Relaxed structures: Ir3Ni5Si8

In Ir3Ni5Si8, one Ir atom in 6 (6-fold site) was replaced by Ru, Pd or Pt. All runs used one cell of 32 atoms, in which the atoms and the lattice relaxed.

Ir3Ni5Si8 (Cm), relaxed in r2SCAN:
{"group": "Cm", "cell": {"a": 11.713, "b": 6.71, "c": 5.248, "beta": 90.03}, "sites": [["Ir", "2a", 0.4703, 0.5, 0.0001], ["Ir", "4b", 0.221, 0.2315, 0.4957], ["Ni", "2a", 0.0219, 0, 0.5001], ["Ni", "2a", 0.0289, 0.5, 0.5037], ["Ni", "2a", 0.4749, 0, 0.0112], ["Ni", "4b", 0.2777, 0.2497, 0.9964], ["Si", "2a", 0.1618, 0, 0.1668], ["Si", "2a", 0.166, 0.5, 0.1899], ["Si", "2a", 0.332, 0.5, 0.6696], ["Si", "2a", 0.3467, 0, 0.6953], ["Si", "4b", 0.0848, 0.2576, 0.8202], ["Si", "4b", 0.4152, 0.2445, 0.3194]]}

Ir3Ni5Si8 (Cm), relaxed in PBEsol:
{"group": "Cm", "cell": {"a": 11.653, "b": 6.687, "c": 5.245, "beta": 90.01}, "sites": [["Ir", "2a", 0.469, 0.5, 0.9989], ["Ir", "4b", 0.2204, 0.2296, 0.5058], ["Ni", "2a", 0.0224, 0, 0.4986], ["Ni", "2a", 0.0303, 0.5, 0.4947], ["Ni", "2a", 0.4745, 0, 0.9857], ["Ni", "4b", 0.2786, 0.2497, 0.0051], ["Si", "2a", 0.1618, 0, 0.8357], ["Si", "2a", 0.1674, 0.5, 0.8099], ["Si", "2a", 0.3305, 0.5, 0.33], ["Si", "2a", 0.347, 0, 0.3019], ["Si", "4b", 0.0837, 0.2575, 0.1811], ["Si", "4b", 0.4159, 0.244, 0.6802]]}

Ir3Ni5Si8 (Cm), relaxed in HSE06:
{"group": "Cm", "cell": {"a": 11.688, "b": 6.641, "c": 5.257, "beta": 90.02}, "sites": [["Ir", "2a", 0.4698, 0.5, 0.9995], ["Ir", "4b", 0.2204, 0.2278, 0.4957], ["Ni", "2a", 0.0207, 0, 0.4997], ["Ni", "2a", 0.03, 0.5, 0.5029], ["Ni", "2a", 0.4753, 0, 0.0116], ["Ni", "4b", 0.2783, 0.2483, 0.9965], ["Si", "2a", 0.1607, 0, 0.1652], ["Si", "2a", 0.1681, 0.5, 0.1947], ["Si", "2a", 0.3304, 0.5, 0.6701], ["Si", "2a", 0.3484, 0, 0.6959], ["Si", "4b", 0.0849, 0.2581, 0.8188], ["Si", "4b", 0.4147, 0.2439, 0.3192]]}

Ru substituting for Ir (6-fold site) in Ir3Ni5Si8 (Cm), 1 in 6, relaxed in r2SCAN:
32
Lattice="-0.002 -6.6425 0.0031 -5.8837 3.3195 -0.0033 -0.0033 0.0049 -10.5217" pbc="T T T"
Ni -5.605 -0.018 -10.455
Si -1.887 -0.002 -9.631
Si -1.975 -3.307 -9.503
Si -4.838 -1.631 -8.819
Si -4.902 1.63 -8.836
Ir -2.622 -5.12 -7.908
Ni -0.352 -3.335 -7.871
Ru -2.59 -1.503 -7.926
Ni -0.255 0.02 -7.891
Si -3.906 -3.289 -7.003
Si -4.098 -0.029 -6.875
Si -1.014 -4.934 -6.207
Si -1.019 -1.702 -6.24
Ir -5.528 -3.333 -5.261
Ni -3.259 -1.652 -5.278
Ni -3.267 1.647 -5.28
Ni -5.598 0.018 -5.213
Si -1.882 -0.002 -4.389
Si -1.955 -3.324 -4.26
Si -4.874 -1.622 -3.593
Si -4.881 1.621 -3.58
Ir -2.608 -5.121 -2.651
Ir -2.599 -1.522 -2.654
Ni -0.347 -3.328 -2.613
Ni -0.248 0.009 -2.632
Si -3.907 -3.317 -1.733
Si -4.104 -0.005 -1.6
Si -1.033 -4.929 -0.931
Si -0.999 -1.71 -0.944
Ir -5.533 -3.306 -0.005
Ni -3.259 -1.649 -0.031
Ni -3.276 1.649 -0.016

Ru substituting for Ir (6-fold site) in Ir3Ni5Si8 (Cm), 1 in 6, relaxed in PBEsol:
32
Lattice="-0.0021 -6.6204 0.0029 -5.8531 3.3084 -0.0015 -0.0002 0.0045 -10.5143" pbc="T T T"
Ir -5.487 -3.287 -10.512
Ni -5.567 -0.023 -10.43
Si -1.872 -0.003 -9.633
Si -1.978 -3.295 -9.497
Si -4.817 -1.622 -8.809
Si -4.883 1.621 -8.829
Ir -2.599 -5.111 -7.91
Ni -0.365 -3.325 -7.859
Ru -2.57 -1.492 -7.925
Ni -0.257 0.02 -7.878
Si -3.867 -3.279 -6.993
Si -4.075 -0.028 -6.855
Si -0.993 -4.919 -6.21
Si -1.002 -1.695 -6.244
Ir -5.483 -3.325 -5.251
Ni -3.251 -1.644 -5.28
Ni -3.259 1.639 -5.284
Ni -5.563 0.021 -5.194
Si -1.869 -0.002 -4.395
Si -1.959 -3.313 -4.258
Si -4.857 -1.612 -3.589
Si -4.863 1.612 -3.573
Ir -2.588 -5.114 -2.657
Ir -2.576 -1.508 -2.658
Ni -0.362 -3.318 -2.603
Ni -0.253 0.01 -2.622
Si -3.87 -3.306 -1.728
Si -4.086 -0.006 -1.585
Si -0.978 -1.704 -0.951
Si -1.018 -4.913 -0.938
Ni -3.25 -1.64 -0.036
Ni -3.269 1.64 -0.023

Ru substituting for Ir (6-fold site) in Ir3Ni5Si8 (Cm), 1 in 6, relaxed in HSE06:
32
Lattice="-0.0019 -6.5864 0.0031 -5.8688 3.2915 -0.0043 -0.0051 0.0047 -10.5249" pbc="T T T"
Ni -5.594 -0.018 -10.454
Si -1.87 -0.008 -9.629
Si -1.994 -3.275 -9.487
Si -4.822 -1.618 -8.823
Si -4.885 1.616 -8.837
Ir -2.611 -5.083 -7.91
Ni -0.363 -3.306 -7.879
Ru -2.587 -1.484 -7.927
Ni -0.251 0.018 -7.894
Si -3.884 -3.261 -7.002
Si -4.099 -0.029 -6.887
Si -1.022 -1.687 -6.251
Si -1.009 -4.89 -6.215
Ir -5.506 -3.308 -5.266
Ni -3.258 -1.622 -5.277
Ni -3.262 1.618 -5.282
Ni -5.587 0.024 -5.226
Si -1.864 -0.003 -4.391
Si -1.973 -3.295 -4.244
Si -4.861 -1.604 -3.596
Si -4.865 1.605 -3.581
Ir -2.596 -5.089 -2.652
Ir -2.586 -1.498 -2.655
Ni -0.359 -3.3 -2.621
Ni -0.241 0.009 -2.633
Si -3.885 -3.289 -1.732
Si -4.112 -0.006 -1.608
Si -1.03 -4.885 -0.934
Si -0.998 -1.699 -0.948
Ir -5.509 -3.279 -0.007
Ni -3.255 -1.621 -0.032
Ni -3.27 1.62 -0.015

Pd substituting for Ir (6-fold site) in Ir3Ni5Si8 (Cm), 1 in 6, relaxed in r2SCAN:
32
Lattice="-0.0007 -6.7441 0.0021 -5.8347 3.3714 -0.0006 0.0007 0.0033 -10.5033" pbc="T T T"
Ir -5.492 -3.384 -10.496
Ni -5.513 0.018 -10.46
Si -1.885 -3.395 -9.587
Si -1.914 0.034 -9.606
Si -4.867 -1.653 -8.856
Si -4.853 1.666 -8.821
Ir -2.585 -5.074 -7.901
Ni -0.304 -3.366 -7.857
Pd -2.532 -1.646 -7.899
Ni -0.291 0.012 -7.867
Si -3.938 -3.363 -6.947
Si -3.988 0.01 -6.858
Si -1.001 -4.999 -6.193
Si -0.95 -1.766 -6.154
Ni -3.253 -1.686 -5.284
Ni -3.253 1.688 -5.269
Ir -5.513 -3.351 -5.228
Ni -5.509 -0.043 -5.187
Si -1.923 -0.007 -4.367
Si -1.927 -3.366 -4.271
Si -4.851 -1.662 -3.55
Si -4.857 1.653 -3.581
Ir -2.583 -5.149 -2.65
Ni -0.329 -3.366 -2.604
Ir -2.581 -1.595 -2.649
Ni -0.28 -0.009 -2.619
Si -3.894 -3.373 -1.732
Si -4.019 0.001 -1.624
Si -0.971 -5.015 -0.954
Si -1.008 -1.732 -0.926
Ni -3.246 -1.672 -0.004
Ni -3.249 1.678 -0.027

Pd substituting for Ir (6-fold site) in Ir3Ni5Si8 (Cm), 1 in 6, relaxed in PBEsol:
32
Lattice="-0.0008 -6.7314 0.0021 -5.8031 3.365 0.0008 0.0031 0.0033 -10.4865" pbc="T T T"
Ir -5.447 -3.379 -10.472
Ni -5.478 0.02 -10.425
Si -1.89 -3.385 -9.57
Si -1.904 0.03 -9.598
Si -4.849 -1.649 -8.836
Si -4.832 1.659 -8.802
Ir -2.561 -5.073 -7.896
Pd -2.511 -1.634 -7.895
Ni -0.315 -3.361 -7.837
Ni -0.294 0.011 -7.846
Si -3.897 -3.355 -6.935
Si -3.961 0.009 -6.838
Si -0.979 -4.988 -6.188
Si -0.934 -1.761 -6.154
Ni -3.243 -1.685 -5.282
Ni -3.243 1.687 -5.269
Ir -5.469 -3.346 -5.213
Ni -5.471 -0.04 -5.166
Si -1.913 -0.006 -4.375
Si -1.933 -3.36 -4.261
Si -4.839 1.645 -3.573
Si -4.835 -1.655 -3.542
Ir -2.56 -5.155 -2.653
Ir -2.56 -1.575 -2.652
Ni -0.343 -3.359 -2.591
Ni -0.281 -0.01 -2.607
Si -3.852 -3.367 -1.726
Si -4 0.001 -1.604
Si -0.95 -5.007 -0.957
Si -0.989 -1.727 -0.932
Ni -3.238 -1.671 -0.012
Ni -3.241 1.674 -0.034

Pd substituting for Ir (6-fold site) in Ir3Ni5Si8 (Cm), 1 in 6, relaxed in HSE06:
32
Lattice="-0.0009 -6.6913 0.0028 -5.8146 3.3448 -0.0013 0.0002 0.0045 -10.511" pbc="T T T"
Ir -5.466 -3.355 -10.507
Ni -5.502 0.021 -10.468
Si -1.899 -3.365 -9.576
Si -1.9 0.037 -9.622
Si -4.853 -1.634 -8.866
Si -4.833 1.654 -8.83
Ir -2.57 -5.047 -7.908
Ni -0.312 -3.334 -7.863
Pd -2.514 -1.609 -7.901
Ni -0.281 0.012 -7.874
Si -3.91 -3.333 -6.95
Si -3.987 0.012 -6.862
Si -0.993 -4.958 -6.209
Si -0.941 -1.763 -6.157
Ni -3.247 -1.673 -5.285
Ni -3.248 1.67 -5.274
Ir -5.487 -3.325 -5.233
Ni -5.491 -0.053 -5.184
Si -1.907 -0.007 -4.388
Si -1.95 -3.34 -4.241
Si -4.839 1.635 -3.586
Si -4.833 -1.65 -3.55
Ir -2.569 -5.144 -2.651
Ir -2.565 -1.544 -2.652
Ni -0.346 -3.34 -2.607
Ni -0.265 -0.01 -2.622
Si -3.854 -3.346 -1.735
Si -4.029 0 -1.619
Si -0.963 -4.975 -0.964
Si -1.004 -1.716 -0.934
Ni -3.245 -1.653 -0.005
Ni -3.243 1.66 -0.028

Pt substituting for Ir (6-fold site) in Ir3Ni5Si8 (Cm), 1 in 6, relaxed in r2SCAN:
32
Lattice="-0.0002 -6.7926 0 -5.8216 3.3961 -0.0002 -0.0005 -0.0001 -10.4727" pbc="T T T"
Ir -5.484 -3.41 -10.464
Ni -5.5 0.015 -10.431
Si -1.886 -3.419 -9.555
Si -1.916 0.024 -9.58
Si -4.881 -1.666 -8.833
Si -4.837 1.672 -8.802
Ir -2.569 -5.121 -7.881
Pt -2.557 -1.661 -7.869
Ni -0.308 -3.389 -7.834
Ni -0.29 0.001 -7.846
Si -3.922 -3.414 -6.936
Si -3.98 0.025 -6.843
Si -0.985 -5.037 -6.171
Si -0.951 -1.771 -6.135
Ni -3.248 -1.697 -5.261
Ni -3.241 1.7 -5.255
Ir -5.501 -3.382 -5.218
Ni -5.5 -0.03 -5.177
Si -1.922 -3.392 -4.264
Si -1.927 -0.003 -4.343
Si -4.848 1.667 -3.567
Si -4.849 -1.673 -3.546
Ir -2.574 -5.172 -2.643
Ni -0.323 -3.39 -2.598
Ir -2.576 -1.621 -2.64
Ni -0.283 -0.008 -2.611
Si -3.885 -3.399 -1.728
Si -3.994 0.002 -1.621
Si -0.956 -5.049 -0.954
Si -0.99 -1.747 -0.931
Ni -3.24 -1.689 -0.006
Ni -3.235 1.693 -0.026

Pt substituting for Ir (6-fold site) in Ir3Ni5Si8 (Cm), 1 in 6, relaxed in PBEsol:
32
Lattice="-0.0002 -6.7807 0 -5.7898 3.3902 0.0014 0.0024 0 -10.4562" pbc="T T T"
Ir -5.437 -3.405 -10.44
Ni -5.464 0.017 -10.396
Si -1.907 0.023 -9.575
Si -1.891 -3.412 -9.541
Si -4.863 -1.66 -8.813
Si -4.817 1.665 -8.783
Ir -2.544 -5.12 -7.876
Pt -2.531 -1.649 -7.865
Ni -0.318 -3.383 -7.814
Ni -0.293 -0.001 -7.824
Si -3.882 -3.406 -6.923
Si -3.954 0.024 -6.821
Si -0.962 -5.027 -6.167
Si -0.929 -1.768 -6.131
Ni -3.238 -1.696 -5.261
Ni -3.232 1.699 -5.255
Ir -5.456 -3.376 -5.201
Ni -5.462 -0.03 -5.153
Si -1.918 -0.003 -4.352
Si -1.93 -3.387 -4.253
Si -4.831 1.659 -3.558
Si -4.832 -1.666 -3.537
Ir -2.551 -5.179 -2.646
Ni -0.338 -3.384 -2.585
Ir -2.554 -1.601 -2.644
Ni -0.283 -0.009 -2.599
Si -3.841 -3.393 -1.722
Si -3.975 0.002 -1.602
Si -0.935 -5.041 -0.958
Si -0.971 -1.742 -0.936
Ni -3.233 -1.687 -0.014
Ni -3.227 1.69 -0.034

Pt substituting for Ir (6-fold site) in Ir3Ni5Si8 (Cm), 1 in 6, relaxed in HSE06:
32
Lattice="-0.0007 -6.7433 -0.0001 -5.7998 3.371 0.0004 0.0006 -0.0001 -10.4833" pbc="T T T"
Ir -5.454 -3.384 -10.476
Ni -5.485 0.014 -10.439
Si -1.898 -3.396 -9.55
Si -1.901 0.027 -9.6
Si -4.862 -1.65 -8.839
Si -4.815 1.656 -8.811
Ir -2.551 -5.099 -7.889
Pt -2.535 -1.631 -7.875
Ni -0.282 -0.002 -7.853
Ni -0.318 -3.36 -7.844
Si -3.894 -3.388 -6.944
Si -3.978 0.026 -6.848
Si -0.978 -4.997 -6.185
Si -0.939 -1.766 -6.141
Ni -3.24 -1.682 -5.267
Ni -3.237 1.683 -5.261
Ir -5.472 -3.356 -5.223
Ni -5.479 -0.038 -5.177
Si -1.911 -0.003 -4.365
Si -1.943 -3.369 -4.237
Si -4.828 1.649 -3.572
Si -4.828 -1.659 -3.547
Ir -2.557 -5.17 -2.645
Ni -0.34 -3.365 -2.603
Ir -2.559 -1.574 -2.643
Ni -0.268 -0.009 -2.614
Si -3.845 -3.375 -1.731
Si -4.002 0.001 -1.614
Si -0.948 -5.012 -0.963
Si -0.981 -1.734 -0.939
Ni -3.237 -1.67 -0.003
Ni -3.231 1.674 -0.026
